Computed properties of LaAlCl6 (Fm-3m)

LaAlCl6 was built from LaInF6 (Fm-3m) by replacing In by Al, then replacing F by Cl.

Method
We optimised the atoms and lattice with plane-wave HSE06 in our DFT code, keeping the symmetry. We then ran G0W0@HSE06 (VASP) on the result. For comparison we relaxed it with r2SCAN (our DFT code) and PBEsol+SOC (our DFT code).

Computing times, on virtual CPUs of a shared AMD EPYC server
Method | k-points | One run
HSE06 (our DFT code) | 5×5×5 | 48 s on 4 CPUs
r2SCAN (our DFT code) | 5×5×5 | 27 s on 1 CPU
PBEsol+SOC (our DFT code) | 5×5×5 | 21 s on 1 CPU
LAK (VASP) | 5×5×5 | not given
DD-RSH-CAM (VASP) | 3×3×3 | not given
G0W0@HSE06 (VASP) | 3×3×3 | not given
evGW@r2SCAN (VASP) | 2×2×2 | not given
G0W0+BSE (VASP) | 4×4×4 | not given
One run is the wall time to compute the 8-atom cell from scratch, at fixed geometry with those k-points, plus any analysis of its bands, orbitals and charges, which differs between methods. One run of DD-RSH-CAM (VASP) leaves out the run for its permittivity. The time of a method with +BSE in its name includes its semilocal bands and screening, but not the run whose gap it borrows.

A machine-learned potential finds that this structure, once disturbed, distorts and gains at least 42 meV per atom. The G0W0@HSE06 gap is rough, as its basis and k-mesh aren't fully converged. A review of the runs doubts the band gap from DD-RSH-CAM (VASP) and G0W0@HSE06 (VASP), as the k-points may have missed a band edge, or a crossing of bands.

Structure
Cubic, Fm-3m (No. 225), with a = 10.188 Å
Cl 24e (0, 0, 0.2720)
Al 4b (0, 0, 1/2)
La 4a (0, 0, 0)

La has 6 Cl at 2.77 Å; Al has 6 Cl at 2.32 Å.

Properties
Property | Method and value
Band gap (eV) | HSE06 gives 5.16, G0W0@HSE06 gives 7.52, r2SCAN gives 4.15, PBEsol+SOC gives 3.67
Formation energy (eV/atom) | HSE06 gives −1.991, r2SCAN gives −2.109, PBEsol+SOC gives −1.884
Volume per atom (Å³) | HSE06 gives 33.04, r2SCAN gives 33.14, PBEsol+SOC gives 32.36
Bulk modulus (GPa) | PBEsol+SOC gives 42
Shear modulus (GPa) | PBEsol+SOC gives 16
Debye temperature from elasticity (K) | PBEsol+SOC gives 272

In HSE06 the gap is nearly direct. evGW@r2SCAN tends to overestimate gaps. The self-consistent evGW@r2SCAN in the program VASP gives a band gap of 7.93 eV.

Stability
At 0 K, HSE06 finds it unstable, with imaginary vibration at the zone centre (down to 43i cm⁻¹).